Relaxed structures from a DFT study of As on O's site in TiO2 (P42/mnm)

They can include metastable forms and reference structures, such as a clean host or a free molecule. Learned potentials proposed many of the starting structures, and made any amorphous part.

A periodic cell (52 O and 26 Ti atoms), relaxed in DD-RSH-CAM:
78
Lattice="9.1927 0 -2.9531 0 4.5963 -8.8593 4.5963 9.1927 0" pbc="T T T"
O 8.3 5.487 -10.335
Ti 6.911 6.906 -10.334
O 10.078 8.304 -10.334
O 8.3 10.078 -10.332
Ti 11.54 11.496 -10.323
O 10.079 12.895 -10.334
Ti 4.63 4.586 -8.865
Ti 9.234 4.637 -8.866
O 1.405 6.001 -8.861
O 5.998 6 -8.854
O 10.591 5.997 -8.853
O 3.182 7.777 -8.853
O 7.778 7.778 -8.859
Ti 4.622 9.212 -8.875
Ti 9.201 9.218 -8.883
O 5.997 10.595 -8.859
O 10.595 10.594 -8.86
O 7.78 12.374 -8.858
O 12.371 12.368 -8.861
O 0.889 3.706 -7.38
O 5.481 3.701 -7.383
O 3.704 5.487 -7.378
O 8.3 5.482 -7.382
Ti 2.343 6.926 -7.378
Ti 6.888 6.893 -7.386
Ti 11.452 6.926 -7.367
O 5.487 8.299 -7.378
O 10.079 8.295 -7.38
O 3.708 10.082 -7.383
O 8.298 10.081 -7.38
O 12.893 10.079 -7.381
Ti 6.902 11.515 -7.372
Ti 11.491 11.491 -7.383
O 3.183 3.189 -5.912
O 7.777 3.186 -5.911
Ti 4.566 4.607 -5.906
Ti 9.155 4.571 -5.908
O 6.001 5.999 -5.904
O 10.596 6.002 -5.903
O 3.179 7.779 -5.906
O 7.778 7.78 -5.902
Ti 4.638 9.213 -5.905
Ti 9.165 9.206 -5.913
O 5.998 10.594 -5.907
O 10.591 10.596 -5.905
Ti 2.282 2.309 -4.39
Ti 6.842 2.295 -4.418
O 0.887 3.7 -4.432
O 5.483 3.699 -4.426
O 10.072 3.704 -4.427
O 3.707 5.479 -4.431
O 8.294 5.479 -4.43
Ti 6.883 6.887 -4.437
Ti 11.445 6.871 -4.414
O 5.48 8.297 -4.431
O 10.072 8.296 -4.425
O 8.3 10.075 -4.432
O 12.894 10.073 -4.429
Ti 9.189 0.01 -2.963
O 1.408 1.407 -2.956
O 5.998 1.405 -2.955
O 3.183 3.181 -2.959
O 7.776 3.179 -2.952
Ti 4.589 4.608 -2.957
Ti 9.201 4.582 -2.966
O 5.995 6 -2.951
O 10.592 5.996 -2.959
O 3.184 7.784 -2.955
O 7.782 7.778 -2.951
O 12.377 7.777 -2.952
Ti 4.55 9.172 -2.954
Ti 9.185 9.173 -2.957
O 3.703 0.884 -1.472
Ti 2.297 2.261 -1.463
O 5.478 3.701 -1.475
O 3.701 5.481 -1.472
Ti 6.887 6.904 -1.475
O 5.482 8.295 -1.476
